Relaxed structures: HfSiC2

Shear strain was applied to HfSiC2 between [001] and [010]. The strain is the decrease of the right angle between them, in hundredths of a radian. Indices refer to the conventional cell of the ordered crystal (Cm). On the hexagonal axes of the simpler crystal in which C and Si aren't told apart, [010] is of the type <11-20>. Only the atoms relaxed in the strained cells.

HfSiC2 (Cm), +1.2% shear strain between [001] and [010], relaxed in PBEsol (VASP):
16
Lattice="0.2395 -1.6472 2.8448 0.2593 1.6502 2.8448 -22.1165 -0.1328 -0.0054" pbc="T T T"
C -2.067 -0.019 0.173
Si -8.135 -0.039 0.712
C -9.973 -0.029 0.874
Si -16.587 -0.106 1.431
C -18.476 -0.095 1.6
Hf -5.217 -0.006 2.36
C -7.42 -0.043 2.56
Hf -10.65 -0.026 2.843
Si 0.104 1.621 2.85
C -12.81 -0.117 2.993
Hf -19.18 -0.094 3.571
C -21.386 -0.166 3.744
Si -2.307 -0.013 4.016
C -4.185 -0.006 4.18
Hf -13.482 -0.11 4.964
C -15.689 -0.108 5.175
